Relaxed structures: Ga2Al5

One point defect at a time was put into Ga2Al5: Ga vacancy; Ga interstitial; N interstitial. The perfect cell has 28 atoms. Its lattice was held, and the atoms relaxed.

A neutral Ga vacancy in Ga2Al5 (R-3m), 28-atom cell, relaxed in PBE (VASP):
{"group": "R3m", "cell": {"a": 5.745, "c": 50.021}, "sites": [["Al", "3a", 0, 0, 0.0013], ["Al", "3a", 0, 0, 0.1434], ["Al", "3a", 0, 0, 0.2863], ["Al", "3a", 0, 0, 0.7134], ["Al", "3a", 0, 0, 0.8553], ["Al", "9b", 0.0012, 0.5006, 0.0002], ["Al", "9b", 0.0062, 0.5031, 0.142], ["Al", "9b", 0.1672, 0.3344, 0.19], ["Al", "9b", 0.1675, 0.3349, 0.6202], ["Al", "9b", 0.1697, 0.3394, 0.0481], ["Ga", "3a", 0, 0, 0.5719], ["Ga", "9b", 0.0017, 0.5008, 0.5714], ["Ga", "9b", 0.1667, 0.3333, 0.7615]]}

A neutral Ga interstitial in Ga2Al5 (R-3m), 28-atom cell, relaxed in PBE (VASP):
29
Lattice="-2.8725 4.9753 0 -2.8725 -4.9753 0 2.8725 -1.6584 16.6737" pbc="T T T"
Al -2.749 -1.71 1.86
Al -1.415 0.732 1.909
Al -4.337 0.835 1.883
Al -2.743 3.294 2.043
Ga -3.141 -0.145 3.931
Ga -3.448 -3.045 4.092
Ga -0.942 -2.594 4.362
Ga -1.204 -0.076 5.477
Ga -1.835 3.708 5.48
Al -1.29 -2.638 7.215
Al -1.299 2.16 7.433
Al -2.854 -0.202 7.453
Al 0.182 -0.09 7.635
Al -2.757 -1.862 9.614
Al 0.092 -1.867 9.624
Al -1.295 -4.275 9.729
Al -1.362 0.647 9.723
Ga 0.098 -3.441 11.937
Ga -1.35 -0.982 11.894
Ga 1.521 -0.974 11.871
Ga 0.086 1.529 11.91
Al 1.495 -2.565 14.147
Al 0.07 -0.09 14.14
Al 0.065 -5.067 14.152
Al -1.379 -2.582 14.156
Al -1.389 -4.216 16.387
Al -2.836 -1.738 16.366
Al 0.029 -1.717 16.353
Al -1.353 0.779 16.354

A neutral N interstitial in Ga2Al5 (R-3m), 28-atom cell, relaxed in PBE (VASP):
{"group": "R3m", "cell": {"a": 5.745, "c": 50.021}, "sites": [["Al", "3a", 0, 0, 0.2142], ["Al", "3a", 0, 0, 0.3553], ["Al", "3a", 0, 0, 0.5011], ["Al", "3a", 0, 0, 0.6421], ["Al", "3a", 0, 0, 0.7831], ["Al", "9b", 0.0195, 0.5098, 0.7831], ["Al", "9b", 0.1667, 0.3334, 0.6882], ["Al", "9b", 0.1671, 0.3343, 0.9753], ["Al", "9b", 0.1672, 0.3344, 0.5473], ["Al", "9b", 0.1675, 0.335, 0.8343], ["Ga", "3a", 0, 0, 0.0678], ["Ga", "3a", 0, 0, 0.9281], ["Ga", "9b", 0.1668, 0.3335, 0.2613], ["Ga", "9b", 0.1675, 0.335, 0.402], ["N", "3a", 0, 0, 0.4631]]}
